CoVO4 (P2/c)

CoVO4 was built from FeVO4 (P2/c) by replacing Fe by Co.

The geometry is from r2SCAN (VASP, 520 eV cutoff) under symmetry constraints. Single-point runs followed with the hybrid HSE06 (VASP). Values from PBEsol (VASP) and the machine-learned potential SevenNet-l3i5 follow a separate relaxation.

Computing times, on virtual CPUs of a shared Intel Xeon server
Method | k-points | One run
r2SCAN (VASP) | 7×6×6 | not given
PBEsol (VASP) | 7×6×6 | not given
HSE06 (VASP) | 4×3×4 | not given
SevenNet-l3i5 | n/a | 1.4 s on 1 CPU
PBEsol+DMFT (w2dynamics) | 8×8×6 | 45 min on 8 CPUs
One run is the wall time to compute the 12-atom cell from scratch, at fixed geometry with those k-points, plus any analysis of its bands, orbitals and charges, which differs between methods. DMFT's k-points and times are for primitive cells, which can have fewer atoms, and one run covers its bands and all the iterations of its loop.

The properties listed below are for a state with no moment on Co. The density of states is a broadened average over interpolated bands, and can be 20% or more from the value at the Fermi level itself.

The crystal is monoclinic (P2/c). Its primitive cell in extended XYZ format, in Å:
12
Lattice="4.2587 0 0.0321 0 5.3468 0 -0.0078 0 4.7388" pbc="T T T"
O 0.996 0.628 0.404
O 3.255 4.719 4.367
O 3.259 0.628 1.997
O 0.992 4.719 2.774
O 1.14 2.038 2.738
O 3.111 3.308 2.033
O 3.107 2.038 4.402
O 1.144 3.308 0.369
V 2.124 3.561 3.57
V 2.127 1.786 1.201
Co -0.006 0.757 3.554
Co -0.002 4.59 1.185

Property | Method and value
Band gap (eV) | r2SCAN gives 0.09, HSE06 gives 1.57, PBEsol gives 0.00
Formation energy (eV/atom) | r2SCAN gives −1.983, PBEsol gives −1.829
Volume per atom (Å³) | r2SCAN gives 8.99, PBEsol gives 8.86, SevenNet-l3i5 gives 9.36
Density of states within 0.4 eV of E_F (states/eV per atom) | PBEsol gives 0.37

Dynamical mean-field theory (PBEsol+DMFT in w2dynamics; U = 8.1 eV and J = 0.88 eV on Co d; U = 5.8 eV and J = 0.64 eV on V d; a static U of 8 eV on O p) describes the paramagnet at 600 K. Such results depend on U and J, and a gap is typically 0.6 eV off. The paramagnet is an insulator, whose states are 73% V and Co d just below the gap and 84% just above. It has a gap of about 0.5 eV and no large unscreened d moment.

A sample of this composition has been made, with a cell that fits Pbcn (Markkula, 2013).

At 0 K, SevenNet-l3i5 finds it unstable against strain.